Orthorhombic Au6Mn5 from first principles

This crystal was modelled from Au6Cu5 (Immm) by replacing Cu by Mn.

Method
The geometry is from r2SCAN (VASP, 500 eV cutoff) under symmetry constraints. Values from PBEsol (VASP) and the machine-learned potential MACE-MPA-0 follow a separate relaxation.

Computing times, on virtual CPUs of a shared AMD EPYC server
Method | k-points | One run
r2SCAN (VASP) | 8×8×8 | not given
PBEsol (VASP) | 8×8×8 | not given
MACE-MPA-0 | n/a | under 1 s on 1 CPU
PBEsol+DMFT (w2dynamics) | 8×8×8 | 18 min on 16 CPUs
One run is the wall time to compute the 11-atom cell from scratch, at fixed geometry with those k-points, plus any analysis of its bands, orbitals and charges, which differs between methods. DMFT's k-points and times are for primitive cells, which can have fewer atoms, and one run covers its bands and all the iterations of its loop.

The formation energy's elemental references include antiferromagnetic fcc Mn. The density of states is a broadened average over interpolated bands, and can be 20% or more from the value at the Fermi level itself. Bulk Au6Mn5 was computed with parallel spins. At its relaxed geometry under PBEsol, one antiparallel start ends about 125 meV per magnetic atom lower, so the moment, gap and stability given are not the ground state's.

Structure
data_Au6Mn5
_symmetry_space_group_name_H-M 'Immm'
_symmetry_Int_Tables_number 71
_cell_length_a 4.494
_cell_length_b 6.296
_cell_length_c 13.393
_cell_angle_alpha 90
_cell_angle_beta 90
_cell_angle_gamma 90
loop_
_atom_site_label
_atom_site_fract_x
_atom_site_fract_y
_atom_site_fract_z
Mn1 0 0 0
Mn2 0 0 0.3168
Mn3 0.5 0 0.1645
Au1 0 0.2318 0.5
Au2 0 0.271 0.1516

Stability
At 0 K, MACE-MPA-0 finds no imaginary vibration in a supercell of 44 atoms.

Properties
Property | r2SCAN | PBEsol | MACE-MPA-0
Formation energy (eV/atom) | −0.251 | 0.108 | −0.010
Spin moment per atom (μB) | 1.98 | 1.83 | n/a
Volume per atom (Å³) | 17.22 | 16.29 | 17.40
Bulk modulus (GPa) | n/a | n/a | 101
Density of states within 0.4 eV of E_F (states/eV per atom) | 0.43 | 0.65 | n/a

It has no band gap in r2SCAN, and the states at the Fermi level are mainly Mn d and Au p. Dynamical mean-field theory (PBEsol+DMFT in w2dynamics; U = 6 eV and J = 0.76 eV on Mn d) describes the paramagnet at 600 K. Such results depend on U and J. The paramagnet is a bad metal with frozen moments, and no quasiparticles at the Fermi level. It has unscreened d moments of up to 3.9 μB.